Relaxed structures: YWO4

In YWO4, a fraction x of the W atoms was replaced by Mo. Every composition used one cell of 12 atoms with 2 of these sites, and the atoms and the lattice relaxed.

YWO4 (C2/c), relaxed in HSE03:
{"group": "C2/c", "cell": {"a": 6.729, "b": 10.983, "c": 5.015, "beta": 128.8}, "sites": [["O", "8f", 0.1235, 0.2055, 0.1192], ["O", "8f", 0.243, 0.0282, 0.7196], ["W", "4e", 0, 0.0913, 0.25], ["Y", "4e", 0, 0.3666, 0.75]]}

Y2MoWO8 (C2), spin-polarized, relaxed in PBEsol:
{"group": "C2", "cell": {"a": 6.828, "b": 10.894, "c": 5.033, "beta": 130.1}, "sites": [["Mo", "2a", 0, 0.5371, 0], ["O", "4c", 0.1408, 0.8414, 0.3976], ["O", "4c", 0.144, 0.4254, 0.8865], ["O", "4c", 0.2391, 0.6062, 0.4675], ["O", "4c", 0.245, 0.6668, 0.9614], ["W", "2b", 0, 0.7275, 0.5], ["Y", "2a", 0, 0.0018, 0], ["Y", "2b", 0, 0.2684, 0.5]]}

Y2MoWO8 (C2), spin-polarized, relaxed in HSE03:
{"group": "C2", "cell": {"a": 6.88, "b": 10.967, "c": 5.035, "beta": 130.1}, "sites": [["Mo", "2a", 0, 0.5355, 0], ["O", "4c", 0.1453, 0.8397, 0.4138], ["O", "4c", 0.1555, 0.4228, 0.8953], ["O", "4c", 0.2375, 0.6676, 0.9504], ["O", "4c", 0.2412, 0.6082, 0.4699], ["W", "2b", 0, 0.7285, 0.5], ["Y", "2a", 0, 0.0027, 0], ["Y", "2b", 0, 0.2712, 0.5]]}

Y2MoWO8 (C2), spin-polarized, relaxed in HSE06:
{"group": "C2", "cell": {"a": 6.877, "b": 10.963, "c": 5.031, "beta": 130.07}, "sites": [["Mo", "2a", 0, 0.5357, 0], ["O", "4c", 0.1451, 0.8395, 0.4136], ["O", "4c", 0.1555, 0.4228, 0.8952], ["O", "4c", 0.2374, 0.6677, 0.9503], ["O", "4c", 0.2412, 0.6081, 0.4698], ["W", "2b", 0, 0.7284, 0.5], ["Y", "2a", 0, 0.0026, 0], ["Y", "2b", 0, 0.2714, 0.5]]}

YMoO4 (C2/c), spin-polarized, relaxed in PBEsol:
{"group": "C2/c", "cell": {"a": 6.857, "b": 10.907, "c": 5.027, "beta": 130.52}, "sites": [["Mo", "4e", 0, 0.0974, 0.25], ["O", "8f", 0.1426, 0.2072, 0.1403], ["O", "8f", 0.2439, 0.0316, 0.7099], ["Y", "4e", 0, 0.3681, 0.75]]}

YMoO4 (C2/c), spin-polarized, relaxed in HSE03:
{"group": "C2/c", "cell": {"a": 6.937, "b": 11.002, "c": 5.037, "beta": 130.92}, "sites": [["Mo", "4e", 0, 0.1001, 0.25], ["O", "8f", 0.1462, 0.2051, 0.1431], ["O", "8f", 0.2423, 0.034, 0.7041], ["Y", "4e", 0, 0.3682, 0.75]]}

YMoO4 (C2/c), spin-polarized, relaxed in HSE06:
{"group": "C2/c", "cell": {"a": 6.933, "b": 10.997, "c": 5.035, "beta": 130.91}, "sites": [["Mo", "4e", 0, 0.1, 0.25], ["O", "8f", 0.1462, 0.205, 0.1432], ["O", "8f", 0.2423, 0.034, 0.7042], ["Y", "4e", 0, 0.3682, 0.75]]}
